Relaxed structures: HfZrTi2O8

In HfZrTi2O8, every Ti atom was replaced by Si, Ge, Nb or Sn. Each began in the structure of HfZrTi2O8, and the atoms and the lattice relaxed within its symmetry.

HfZrSi2O8 (P2), unstable to distortion according to a learned potential, relaxed in r2SCAN (VASP):
{"group": "P2", "cell": {"a": 4.477, "b": 5.4, "c": 4.939, "beta": 90.53}, "sites": [["Hf", "1b", 0, 0.4102, 0.5], ["O", "2e", 0.2036, 0.3304, 0.1503], ["O", "2e", 0.2404, 0.8794, 0.1743], ["O", "2e", 0.2612, 0.1233, 0.6738], ["O", "2e", 0.2919, 0.6694, 0.6446], ["Si", "1a", 0, 0.0787, 0], ["Si", "1d", 0.5, 0.9217, 0.5], ["Zr", "1c", 0.5, 0.5845, 0]]}

HfZrSi2O8 (P2), unstable to distortion according to a learned potential, relaxed in PBEsol (VASP):
{"group": "P2", "cell": {"a": 4.48, "b": 5.404, "c": 4.922, "beta": 90.49}, "sites": [["Hf", "1b", 0, 0.4123, 0.5], ["O", "2e", 0.205, 0.3297, 0.1511], ["O", "2e", 0.242, 0.8778, 0.1759], ["O", "2e", 0.2595, 0.1246, 0.6755], ["O", "2e", 0.2914, 0.6702, 0.6462], ["Si", "1a", 0, 0.0776, 0], ["Si", "1d", 0.5, 0.9227, 0.5], ["Zr", "1c", 0.5, 0.5828, 0]]}

HfZrGe2O8 (P2), relaxed in r2SCAN (VASP):
{"group": "P2", "cell": {"a": 4.648, "b": 5.512, "c": 5.028, "beta": 90.58}, "sites": [["Ge", "1a", 0, 0.0737, 0], ["Ge", "1d", 0.5, 0.9267, 0.5], ["Hf", "1b", 0, 0.423, 0.5], ["O", "2e", 0.2071, 0.3394, 0.1618], ["O", "2e", 0.2499, 0.135, 0.6788], ["O", "2e", 0.2521, 0.8679, 0.1782], ["O", "2e", 0.2881, 0.6607, 0.656], ["Zr", "1c", 0.5, 0.5705, 0]]}

HfZrGe2O8 (P2), relaxed in PBEsol (VASP):
{"group": "P2", "cell": {"a": 4.678, "b": 5.476, "c": 5.011, "beta": 90.61}, "sites": [["Ge", "1a", 0, 0.0695, 0], ["Ge", "1d", 0.5, 0.9308, 0.5], ["Hf", "1b", 0, 0.4307, 0.5], ["O", "2e", 0.2055, 0.3373, 0.1646], ["O", "2e", 0.2508, 0.8625, 0.1795], ["O", "2e", 0.2514, 0.1403, 0.6805], ["O", "2e", 0.2904, 0.6631, 0.6598], ["Zr", "1c", 0.5, 0.5626, 0]]}

HfZrNb2O8 (P2), relaxed in PBEsol (VASP):
{"group": "P2", "cell": {"a": 4.802, "b": 5.705, "c": 5.25, "beta": 91.21}, "sites": [["Hf", "1b", 0, 0.5908, 0.5], ["Nb", "1a", 0, 0.9191, 0], ["Nb", "1d", 0.5, 0.0963, 0.5], ["O", "2e", 0.2191, 0.6334, 0.8378], ["O", "2e", 0.2253, 0.8779, 0.3338], ["O", "2e", 0.2709, 0.1103, 0.8237], ["O", "2e", 0.2736, 0.3707, 0.3361], ["Zr", "1c", 0.5, 0.4092, 0]]}

HfZrSn2O8 (P2), relaxed in PBEsol (VASP):
{"group": "P2", "cell": {"a": 4.906, "b": 5.679, "c": 5.175, "beta": 90.5}, "sites": [["Hf", "1b", 0, 0.4394, 0.5], ["O", "2e", 0.2181, 0.3494, 0.18], ["O", "2e", 0.2356, 0.1553, 0.6788], ["O", "2e", 0.2665, 0.8472, 0.1768], ["O", "2e", 0.2777, 0.6511, 0.6753], ["Sn", "1a", 0, 0.0683, 0], ["Sn", "1d", 0.5, 0.932, 0.5], ["Zr", "1c", 0.5, 0.5544, 0]]}

HfZrNb2O8 (P2), held on the lattice of HfZrTi2O8, relaxed in r2SCAN (VASP):
{"group": "P2", "cell": {"a": 4.719, "b": 5.636, "c": 5.098, "beta": 90.38}, "sites": [["Hf", "1b", 0, 0.4247, 0.5], ["Nb", "1a", 0, 0.0748, 0], ["Nb", "1d", 0.5, 0.9252, 0.5], ["O", "2e", 0.2226, 0.3539, 0.1744], ["O", "2e", 0.239, 0.1408, 0.6735], ["O", "2e", 0.265, 0.8614, 0.1691], ["O", "2e", 0.2706, 0.6473, 0.6679], ["Zr", "1c", 0.5, 0.5684, 0]]}

HfZrNb2O8 (P2), held on the lattice of HfZrTi2O8, relaxed in PBEsol (VASP):
{"group": "P2", "cell": {"a": 4.712, "b": 5.618, "c": 5.072, "beta": 90.31}, "sites": [["Hf", "1b", 0, 0.4218, 0.5], ["Nb", "1a", 0, 0.0779, 0], ["Nb", "1d", 0.5, 0.9214, 0.5], ["O", "2e", 0.225, 0.3529, 0.1734], ["O", "2e", 0.2396, 0.1392, 0.6741], ["O", "2e", 0.2645, 0.8632, 0.1692], ["O", "2e", 0.2685, 0.6484, 0.6677], ["Zr", "1c", 0.5, 0.5718, 0]]}
